Relaxed structures: RuSi

In RuSi, every Si atom was replaced by Al or Ga. Each began in the structure of RuSi, and the atoms and the lattice relaxed within its symmetry.

RuSi (Pm-3m), relaxed in vdW-DF-cx (VASP):
{"group": "Pm-3m", "cell": {"a": 2.919}, "sites": [["Ru", "1a", 0, 0, 0], ["Si", "1b", 0.5, 0.5, 0.5]]}

RuSi (Pm-3m), relaxed in PW91 (SIESTA):
{"group": "Pm-3m", "cell": {"a": 2.953}, "sites": [["Ru", "1a", 0, 0, 0], ["Si", "1b", 0.5, 0.5, 0.5]]}

RuAl (Pm-3m), relaxed in PW91 (SIESTA):
{"group": "Pm-3m", "cell": {"a": 3.014}, "sites": [["Al", "1b", 0.5, 0.5, 0.5], ["Ru", "1a", 0, 0, 0]]}

RuGa (Pm-3m), relaxed in vdW-DF-cx (VASP):
{"group": "Pm-3m", "cell": {"a": 2.994}, "sites": [["Ga", "1b", 0.5, 0.5, 0.5], ["Ru", "1a", 0, 0, 0]]}

RuAl (Pm-3m), held on the lattice of RuSi, relaxed in vdW-DF-cx (VASP):
{"group": "Pm-3m", "cell": {"a": 2.919}, "sites": [["Al", "1b", 0.5, 0.5, 0.5], ["Ru", "1a", 0, 0, 0]]}

RuAl (Pm-3m), held on the lattice of RuSi, relaxed in PW91 (SIESTA):
{"group": "Pm-3m", "cell": {"a": 2.953}, "sites": [["Al", "1b", 0.5, 0.5, 0.5], ["Ru", "1a", 0, 0, 0]]}
